Orthorhombic Sr2AgGa3 from first principles

Sr2AgGa3 was built from Sr2PdGa3 (Pmm2) by replacing Pd by Ag.

r2SCAN: meta-GGA DFT (our DFT code), gave the structure
PBEsol: plane-wave DFT (our DFT code), relaxed for itself

Computing times, on virtual CPUs of a shared AMD EPYC server
Method | k-points | One run
r2SCAN (our DFT code) | 9×9×5 | 94 s on 1 CPU
PBEsol (our DFT code) | 9×9×5 | 64 s on 1 CPU
SCAN (VASP) | 9×9×5 | not given
mBEEF (VASP) | 9×9×5 | not given
HSE06 (our DFT code) | 7×7×4 | 97 s on 4 CPUs
One run is the wall time to compute the 6-atom cell from scratch, at fixed geometry with those k-points, plus any analysis of its bands, orbitals and charges, which differs between methods.

A machine-learned potential finds that this structure, once disturbed, distorts and gains at least 25 meV per atom. The plasma energy is the unscreened one, from the bands' slopes on the Fermi surface, which was sampled on a fine grid of its own, and not on the k-mesh. It is not the plasmon's energy, which is shifted by transitions between bands. Among metals that have been measured, Drude fits to optical data mostly come within 10% of such values for simple and noble metals. They are up to about 40% lower for transition metals and their compounds, and lower still for strongly correlated ones. The mean over directions is a root mean square. The product ρλ of resistivity and mean free path follows from the Fermi surface alone, which was sampled on a fine grid of its own, and not on the k-mesh. It assumes one mean free path λ for all electrons, and gives neither ρ nor λ by itself. The smaller it is, the less resistivity a thin film's or wire's surfaces add. As a guide to real films it is rough: among metals that have been measured, fits to resistivity against thickness match it for some, and are larger for most, at times tenfold. The mean over directions is a harmonic one.

Property | r2SCAN | PBEsol
Formation energy (eV/atom) | −0.481 | −0.431
Volume per atom (Å³) | 26.02 | 24.82
Drude plasma energy (mean over directions), in eV | 4.15 | 4.52
Resistivity times mean free path, ρλ (mean over directions), in 10⁻¹⁶ Ω m² | 17.5 | 15.1

It has no band gap in r2SCAN. It has none in HSE06 either.

At 0 K, PBEsol finds no imaginary vibration at the zone centre.

{"space_group": "Pmm2 (No. 25)", "abc_angstrom": [4.372, 4.561, 7.831], "angles": [90, 90, 90], "sites": [["Ga", "1b", 0, 0.5, 0.3348], ["Ga", "1d", 0.5, 0.5, 0.8547], ["Ga", "1d", 0.5, 0.5, 0.1772], ["Sr", "1a", 0, 0, 0.0123], ["Sr", "1c", 0.5, 0, 0.5075], ["Ag", "1b", 0, 0.5, 0.6721]]}